Computed properties of HfTiV2O8 (P1)

This crystal was built from TiVO4 (Pc; itself made from VO2 by substitution) by replacing 50% of the Ti by Hf in an ordered pattern.

Method
PBEsol: plane-wave DFT, gave the structure
PET-OMat-S: machine-learned potential, relaxed for itself
r2SCAN: meta-GGA DFT, at the PBEsol geometry

Computing times, on virtual CPUs of a shared Intel Xeon (Granite Rapids) server
Method | k-points | One run
PBEsol | 6×7×6 | 2.3 min on 8 CPUs
r2SCAN | 6×7×6 | 3.2 min on 8 CPUs
HSE06 | 4×4×4 | 8.7 min on 12 CPUs
PET-OMat-S | n/a | 1 s on 1 CPU
One run is the wall time to compute the 12-atom cell from scratch, at fixed geometry with those k-points, plus any analysis of its bands, orbitals and charges, which differs between methods.

PBEsol often misses the gap of magnetic compounds like this one. The spins were started parallel, and another order may lie lower.

Structure
The crystal is triclinic, P1 (No. 1), with a = 4.614 Å, b = 5.470 Å, c = 5.509 Å, α = 66.3°, β = 88.6°, γ = 89.2°. Its sites are O (0.556, 0.615, 0.095), (0.042, 0.909, 0.899), (0.961, 0.412, 0.890), (0.427, 0.100, 0.097), (0.074, 0.402, 0.409), (0.542, 0.075, 0.627), (0.471, 0.573, 0.632), (0.953, 0.879, 0.421); Hf (0.749, 0.249, 0.250); Ti (0.230, 0.769, 0.206); V (0.258, 0.271, 0.735), (0.738, 0.747, 0.739).

Properties
Property | Method and value
Formation energy (eV/atom) | PBEsol gives −2.825
Spin moment per atom (μB) | PBEsol gives 0.17, r2SCAN gives 0.17
Volume per atom (Å³) | PBEsol gives 10.61, PET-OMat-S gives 11.08
Bulk modulus (GPa) | PET-OMat-S gives 187

It has no band gap in PBEsol, and the states at the Fermi level are mainly V d.

Stability
At 0 K, PET-OMat-S finds no imaginary vibration in a supercell of 24 atoms.